Relaxed structures: Mg2La3YO8

In Mg2La3YO8, every Mg atom was replaced by Ca, Zn or Cd. Each began in the structure of Mg2La3YO8, and the atoms and the lattice relaxed within its symmetry.

Mg2La3YO8 (Amm2), unstable to distortion according to a learned potential, relaxed in PBEsol (VASP):
{"group": "Amm2", "cell": {"a": 5.444, "b": 5.442, "c": 12.238}, "sites": [["La", "2a", 0, 0, 0.3626], ["La", "2a", 0, 0, 0.6387], ["La", "2b", 0.5, 0, 0.1386], ["Mg", "2a", 0, 0, 0.9979], ["Mg", "2b", 0.5, 0, 0.4968], ["O", "2a", 0, 0, 0.1755], ["O", "2a", 0, 0, 0.8228], ["O", "2b", 0.5, 0, 0.3238], ["O", "2b", 0.5, 0, 0.6872], ["O", "8f", 0.2545, 0.2462, 0.9969], ["Y", "2b", 0.5, 0, 0.8687]]}

Mg2La3YO8 (Amm2), unstable to distortion according to a learned potential, relaxed in LDA (Quantum ESPRESSO):
{"group": "Amm2", "cell": {"a": 5.382, "b": 5.379, "c": 12.184}, "sites": [["La", "2a", 0, 0, 0.3625], ["La", "2a", 0, 0, 0.6383], ["La", "2b", 0.5, 0, 0.1385], ["Mg", "2a", 0, 0, 0.9977], ["Mg", "2b", 0.5, 0, 0.4967], ["O", "2a", 0, 0, 0.1743], ["O", "2a", 0, 0, 0.8239], ["O", "2b", 0.5, 0, 0.3249], ["O", "2b", 0.5, 0, 0.6866], ["O", "8f", 0.2546, 0.2461, 0.9969], ["Y", "2b", 0.5, 0, 0.8689]]}

Cd2La3YO8 (Amm2), unstable to distortion according to a learned potential, relaxed in LDA (Quantum ESPRESSO):
{"group": "Amm2", "cell": {"a": 5.806, "b": 5.804, "c": 12.322}, "sites": [["Cd", "2a", 0, 0, 0.0096], ["Cd", "2b", 0.5, 0, 0.5176], ["La", "2a", 0, 0, 0.3688], ["La", "2a", 0, 0, 0.6445], ["La", "2b", 0.5, 0, 0.1427], ["O", "2a", 0, 0, 0.1898], ["O", "2a", 0, 0, 0.8094], ["O", "2b", 0.5, 0, 0.3101], ["O", "2b", 0.5, 0, 0.6995], ["O", "8f", 0.2608, 0.2412, 0.9834], ["Y", "2b", 0.5, 0, 0.8744]]}

Cd2La3YO8 (Amm2), unstable to distortion according to a learned potential, relaxed in r2SCAN (VASP):
{"group": "Amm2", "cell": {"a": 5.946, "b": 5.946, "c": 12.386}, "sites": [["Cd", "2a", 0, 0, 0.9941], ["Cd", "2b", 0.5, 0, 0.4877], ["La", "2a", 0, 0, 0.3559], ["La", "2a", 0, 0, 0.6322], ["La", "2b", 0.5, 0, 0.8572], ["O", "2a", 0, 0, 0.192], ["O", "2a", 0, 0, 0.8091], ["O", "2b", 0.5, 0, 0.2994], ["O", "2b", 0.5, 0, 0.6906], ["O", "8f", 0.26, 0.2411, 0.0141], ["Y", "2b", 0.5, 0, 0.1254]]}

Cd2La3YO8 (Amm2), held on the lattice of Mg2La3YO8, relaxed in PBEsol (VASP):
{"group": "Amm2", "cell": {"a": 5.444, "b": 5.442, "c": 12.238}, "sites": [["Cd", "2a", 0, 0, 0.0195], ["Cd", "2b", 0.5, 0, 0.5321], ["La", "2a", 0, 0, 0.3679], ["La", "2a", 0, 0, 0.6471], ["La", "2b", 0.5, 0, 0.1455], ["O", "2a", 0, 0, 0.1892], ["O", "2a", 0, 0, 0.8115], ["O", "2b", 0.5, 0, 0.3111], ["O", "2b", 0.5, 0, 0.7005], ["O", "8f", 0.2614, 0.2446, 0.9758], ["Y", "2b", 0.5, 0, 0.8723]]}
